Relaxed structures: NiCuSn

In NiCuSn at 4.5 GPa, every Sn atom was replaced by In, Ir or Pt. Each began in the structure of NiCuSn, and the atoms and the lattice relaxed at 4.5 GPa within its symmetry.

NiCuSn (Imma), at 4.5 GPa, relaxed in PBEsol:
{"group": "Imma", "cell": {"a": 4.763, "b": 4.961, "c": 7.022}, "sites": [["Cu", "4c", 0.25, 0.25, 0.25], ["Ni", "4b", 0, 0, 0.5], ["Sn", "4e", 0, 0.25, 0.8763]]}

NiCuIn (Imma), at 4.5 GPa, relaxed in PBEsol:
{"group": "Imma", "cell": {"a": 4.737, "b": 4.977, "c": 6.875}, "sites": [["Cu", "4c", 0.25, 0.25, 0.25], ["In", "4e", 0, 0.25, 0.8744], ["Ni", "4b", 0, 0, 0.5]]}

NiCuIr (Imma), at 4.5 GPa, spin-polarized, relaxed in PBEsol:
{"group": "Imma", "cell": {"a": 4.564, "b": 4.663, "c": 6.546}, "sites": [["Cu", "4c", 0.25, 0.25, 0.25], ["Ir", "4e", 0, 0.25, 0.8679], ["Ni", "4b", 0, 0, 0.5]]}

NiCuPt (Imma), at 4.5 GPa, spin-polarized, relaxed in PBEsol:
{"group": "Imma", "cell": {"a": 4.639, "b": 4.665, "c": 6.624}, "sites": [["Cu", "4c", 0.25, 0.25, 0.25], ["Ni", "4b", 0, 0, 0.5], ["Pt", "4e", 0, 0.25, 0.871]]}
